TaVPd2Al2 (P-4m2)

TaVPd2Al2 was modelled from TaPtAl (F-43m) by replacing 50% of the Ta by V in an ordered pattern, then replacing Pt by Pd.

The geometry is from r2SCAN (our DFT code, 500 eV cutoff) under symmetry constraints. Single-point runs followed with the hybrid HSE06 (Quantum ESPRESSO). Values from PBEsol (GPAW) and the hybrid HSEsol+SOC (our DFT code) follow a separate relaxation.

Computing times, on virtual CPUs of a shared AMD EPYC server
Method | k-points | One run
r2SCAN (our DFT code) | 6×6×5 | not given
r2SCAN (GPAW) | 6×6×5 | 3 min on 2 CPUs
PBEsol (GPAW) | 6×6×5 | 58 s on 2 CPUs
SCAN (GPAW) | 6×6×5 | 4.2 min on 1 CPU
HSE06 (Quantum ESPRESSO) | 4×4×3 | not given
HSEsol+SOC (our DFT code) | 4×4×3 | not given
One run is the wall time to compute the 6-atom cell from scratch, at fixed geometry with those k-points, plus any analysis of its bands, orbitals and charges, which differs between methods. Semilocal runs correct the energies, forces and stresses of HSEsol+SOC (our DFT code) for a coarse k-mesh, and a single run's time leaves them out.

HSEsol is HSE06's screened hybrid on PBEsol in place of PBE.

{"space_group": "P-4m2 (No. 115)", "abc_angstrom": [4.196, 4.196, 5.923], "angles": [90, 90, 90], "sites": [["Al", "1d", 0, 0, 0.5], ["Al", "1b", 0.5, 0.5, 0], ["V", "1a", 0, 0, 0], ["Ta", "1c", 0.5, 0.5, 0.5], ["Pd", "2g", 0, 0.5, 0.2437]]}

At 0 K, r2SCAN finds no imaginary vibration at the zone centre.

Property | Method and value
Band gap (eV) | r2SCAN gives 0.04, HSE06 gives 0.18, PBEsol gives 0.00, HSEsol+SOC gives 0.33
Formation energy (eV/atom) | r2SCAN gives −0.236, PBEsol gives −0.201
Volume per atom (Å³) | r2SCAN gives 17.38, PBEsol gives 17.20, HSEsol+SOC gives 16.87
Bulk modulus (GPa) | PBEsol gives 155
Harmonic-mean hole mass (m_e) | HSEsol+SOC gives 0.14
Shear modulus (GPa) | PBEsol gives 60
Debye temperature from elasticity (K) | PBEsol gives 353
Highest TO phonon at Γ (cm⁻¹) | r2SCAN gives 325, PBEsol gives 324

The r2SCAN gap is so narrow that the bands may be crossed or inverted. The machine-learned potential MACE-MPA-0 disagrees on the shear modulus, giving 26 GPa. SCAN in the program GPAW disagrees on the formation energy, giving −0.373 eV/atom.